Crystal record: MnCo3Ni12 (P4/mmm)

The starting structure is a calculated one from the Alexandria database (agm005897025).

The DFT code relaxed the cell in PBEsol, with the DFT code's soft PAW datasets, plane waves to 420 eV, Gaussian smearing of 0.1 eV. That geometry also served for the hybrid HSE06. A copy was also relaxed with the machine-learned potential PET-OMat-S.

Computing times, on virtual CPUs of a shared AMD EPYC server
Method | k-points | One run
PBEsol | 10×10×3 | 1.9 min on 2 CPUs
r2SCAN | 10×10×3 | 91 s on 2 CPUs
HSE06 | 10×10×3 | 2.5 min on 16 CPUs
HISS | 10×10×3 | 2 min on 16 CPUs
PET-OMat-S | n/a | under 1 s on 1 CPU
PBEsol+DMFT (w2dynamics) | 10×10×2 | not given
One run is the wall time to compute the 16-atom cell from scratch, at fixed geometry with those k-points, plus any analysis of its bands, orbitals and charges, which differs between methods. DMFT's k-points and times are for primitive cells, which can have fewer atoms, and one run covers its bands and all the iterations of its loop.

The formation energy's elemental references include antiferromagnetic fcc Mn. HSE06 tends to make a metal's bands too wide and its moments too large, so a GGA is often nearer to measurement. The spins were started parallel, and another order may lie lower.

data_MnCo3Ni12
_symmetry_space_group_name_H-M 'P4/mmm'
_symmetry_Int_Tables_number 123
_cell_length_a 3.475
_cell_length_b 3.475
_cell_length_c 13.935
_cell_angle_alpha 90
_cell_angle_beta 90
_cell_angle_gamma 90
loop_
_atom_site_label
_atom_site_fract_x
_atom_site_fract_y
_atom_site_fract_z
Mn1 0 0 0
Co1 0 0 0.5
Co2 0 0 0.2521
Ni1 0.5 0.5 0
Ni2 0.5 0.5 0.5
Ni3 0.5 0.5 0.2519
Ni4 0 0.5 0.1286
Ni5 0 0.5 0.376

Property | Method and value
Formation energy (eV/atom) | PBEsol gives −0.009, PET-OMat-S gives −0.022
Spin moment per atom (μB) | PBEsol gives 1.01, HSE06 gives 1.21
Volume per atom (Å³) | PBEsol gives 10.52, PET-OMat-S gives 10.93
Bulk modulus (GPa) | PET-OMat-S gives 186

It has no band gap in PBEsol, and the states at the Fermi level are mainly Ni d and Co d. It has none in HSE06 or HISS either. Dynamical mean-field theory (PBEsol+DMFT in w2dynamics; U = 7.3 eV and J = 0.88 eV on Co d; U = 6 eV and J = 0.76 eV on Mn d; U = 8.5 eV and J = 0.93 eV on Ni d) describes the paramagnet at 600 K. Such results depend on U and J. The paramagnet is a metal whose carriers scatter off the localised d electrons of Mn, so no mass enhancement is given. It has unscreened d moments of up to 3.4 μB.

At 0 K, PET-OMat-S finds no imaginary vibration in a supercell of 64 atoms.